Relaxed structures: CdP2

In CdP2, every P atom was replaced by As or Sb. Each began in the structure of CdP2, and the atoms and the lattice relaxed within its symmetry.

CdP2 (Pna21), relaxed in rSCAN (VASP):
{"group": "Pna2_1", "cell": {"a": 9.93, "b": 5.427, "c": 5.193}, "sites": [["Cd", "4a", 0.1523, 0.8996, 0.9994], ["P", "4a", 0.0064, 0.2745, 0.8507], ["P", "4a", 0.1196, 0.5587, 0.6537]]}

CdAs2 (Pna21), relaxed in LDA (Quantum ESPRESSO):
{"group": "Pna2_1", "cell": {"a": 10.201, "b": 5.609, "c": 5.494}, "sites": [["As", "4a", 0.0058, 0.2542, 0.8433], ["As", "4a", 0.1311, 0.5694, 0.6608], ["Cd", "4a", 0.1512, 0.8935, 0.9998]]}

CdAs2 (Pna21), relaxed in rSCAN (VASP):
{"group": "Pna2_1", "cell": {"a": 10.37, "b": 5.705, "c": 5.583}, "sites": [["As", "4a", 0.0059, 0.2585, 0.8451], ["As", "4a", 0.1289, 0.5662, 0.6591], ["Cd", "4a", 0.1508, 0.8922, 0.9997]]}

CdSb2 (Pna21), relaxed in LDA (Quantum ESPRESSO):
{"group": "Pna2_1", "cell": {"a": 10.979, "b": 6.094, "c": 6.06}, "sites": [["Cd", "4a", 0.1482, 0.896, 0.9979], ["Sb", "4a", 0.0035, 0.2389, 0.8362], ["Sb", "4a", 0.1434, 0.5798, 0.6696]]}

CdSb2 (Pna21), relaxed in rSCAN (VASP):
{"group": "Pna2_1", "cell": {"a": 11.215, "b": 6.233, "c": 6.198}, "sites": [["Cd", "4a", 0.1475, 0.8948, 0.998], ["Sb", "4a", 0.0034, 0.2423, 0.8377], ["Sb", "4a", 0.1417, 0.5772, 0.6681]]}
